Monoclinic Pr2V3Cu9P7 from first principles

The starting structure is that of Nd2Cu9Mn3As7 (P-6), with Nd replaced by Pr, Mn replaced by V, and As replaced by P.

Method
VASP relaxed the atoms and the lattice in PBE, with PBE PAW potentials (P, V_pv, Cu, Pr_3), a 520 eV cutoff, Gaussian smearing of 0.1 eV and 3×3×7 k-points along the computed cell's own vectors. The spins are collinear and spin–orbit coupling is left out, so no moment has an orbital part. An atom's moment is the part within a sphere round it, so the atoms' moments needn't add up to the cell's. In a test, such moments on V to Ni lay typically 0.2 to 0.4 μB from measured ordered moments. In a test, a search of spin orders like the one below ended with antiparallel spins for three in four known antiferromagnets, and with parallel ones for seven in eight ferromagnets.

Computing times, on virtual CPUs of a shared server
Method | k-points | Work | Runs | Total CPU time
PBE (VASP) | 3×3×7 | 1 cell of 21 atoms, relaxed | 5 | 4 h
A total includes any relaxation, mostly from another method's geometry, and further runs for band edges, spin states, other properties or references, whose cells and meshes can differ.

The relaxed crystal lies within 0.1 Å of the higher symmetry P-6. In a test of crystals so near a higher symmetry, about one in twenty had stopped over 1 meV per atom short of its minimum. The 4f electrons of Pr are frozen in the core, as in Pr³⁺, so no computed moment includes theirs. By Hund's rules the free ion has 3.2 μB, from spin and orbit together, and a crystal's field can lower that. The PBE formation energy is against the pure elements, each relaxed by the same method, and has no fitted corrections. In a test on known compounds, such values lay typically 0.05 eV per atom from measured enthalpies, and over 0.18 in one case of ten. It doesn't show whether the crystal is stable against other compounds.

Structure
The crystal is monoclinic (Pm). Its 21-atom cell in POSCAR format:
Pr2V3Cu9P7
1.0
9.5702 0.0083 0
-4.7779 8.2588 0
0 0 3.8012
P V Cu Pr
7 3 9 2
Direct
0.069 0.4568 0
0.5437 0.613 0
0.3884 0.9316 0
0.7814 0.0424 0.5
0.9585 0.7396 0.5
0.26 0.2188 0.5
0.6655 0.3329 0
0.8837 0.4571 0.5
0.5436 0.4212 0.5
0.5755 0.1204 0.5
0.1009 0.7191 0
0.283 0.3828 0
0.6178 0.9001 0
0.8231 0.212 0
0.788 0.6114 0
0.3867 0.1754 0
0.0499 0.2882 0.5
0.7106 0.7604 0.5
0.2383 0.9501 0.5
0.9992 0.9999 0
0.3332 0.6666 0.5

Spin moments in μB, without the 4f electrons of Pr, in the same order of atoms:
PBE: −0.03 −0.02 0.02 0.02 −0.02 −0.03 −0.02 1.38 1.35 −1.39 0.01 0.01 0.00 0.01 0.03 0.00 0.00 0.01 0.00 0.03 0.00

Results
Property | Method and value
Net spin moment of the 21-atom cell, without the 4f electrons of Pr | PBE gives 1.60 μB
Formation energy | PBE gives −0.493 eV/atom
Volume | PBE gives 14.31 Å³ per atom

In PBE the state given has antiparallel spins that don't cancel, and no gap or one of under 0.1 eV. Its spins started with sizes of 2.5 μB on V. The crystal was first relaxed from a start with parallel spins, and one other pattern of signs was then tried at that geometry. That lay 14 meV per atom of V below the first state, so it was relaxed in its turn and is the one given. The first had parallel spins, with a net moment of 3.39 μB for this cell. An order that wasn't tried may lie lower. The relaxation kept the symmetry of the atoms and their starting spins. Any distortions of under 0.02 Å were then averaged out. The crystal started in the space group P-6 and ended in Pm. That change may belong to this one state at 0 K, and need not be seen in a sample.